Hf2TiRu2NiGa2Al (Pm)

This crystal was built from Ti3Ir2NiGa2Al (Amm2) by replacing Ir by Ru, then replacing 66.7% of the Ti by Hf in an ordered pattern.

How was it computed?
We optimised the atoms and lattice with plane-wave r2SCAN in VASP, keeping the symmetry.

Computing times, on virtual CPUs of a shared Intel Xeon server
Method | k-points | One run
r2SCAN (VASP) | 10×5×5 | 3.6 min on 12 CPUs
One run is the wall time to compute the 9-atom cell from scratch, at fixed geometry with those k-points, plus any analysis of its bands, orbitals and charges, which differs between methods.

The properties listed below are for a state with no moment on Ni. Optical values are for the mean permittivity over polarisations, from direct transitions, broadened by 0.1 eV or more, and lack excitons, local fields and phonons. They have a k-mesh of their own (14×8×8), which can leave them a few per cent off. Free electrons have Gaussian fillings of 0.2 eV here, and an assumed damping of 0.1 eV. In tests on known metals, the reflectance of orange or red light was typically 5 points off, but up to 30 in coloured ones such as copper and gold. In tests on known crystals, the index and extinction at 193 nm were typically 0.1 off, and at times 0.6. The density of states is a broadened average over interpolated bands, and can be 20% or more from the value at the Fermi level itself.

What does the calculation predict?
Property | r2SCAN
Formation energy (eV/atom) | −0.655
Volume per atom (Å³) | 15.60
Reflectance at 589 nm (%) | 52.6
Refractive index at 589 nm | 3.63
Extinction coefficient at 193 nm | 2.34
Density of states within 0.4 eV of E_F (states/eV per atom) | 0.54

It has no band gap in r2SCAN.

What is known of its stability?
Its r2SCAN energy of mixing from Ti3Ru2NiGa2Al and Hf3Ru2NiGa2Al in the Amm2 structure is +10 meV/atom.

Where are the atoms?
The crystal is monoclinic (Pm). Its primitive cell in extended XYZ format, in Å:
9
Lattice="3.2215 0 0 0 6.1428 3.4554 0 -6.2224 3.5931" pbc="T T T"
Al 1.611 -0.072 4.495
Hf 0 -0.104 6.971
Hf 0 2.427 4.089
Ti 0 -2.485 4.096
Ni 0 -0.033 2.704
Ga 1.611 1.582 1.782
Ga 1.611 -1.631 1.841
Ru 1.611 -4.12 2.796
Ru 1.611 4.084 2.552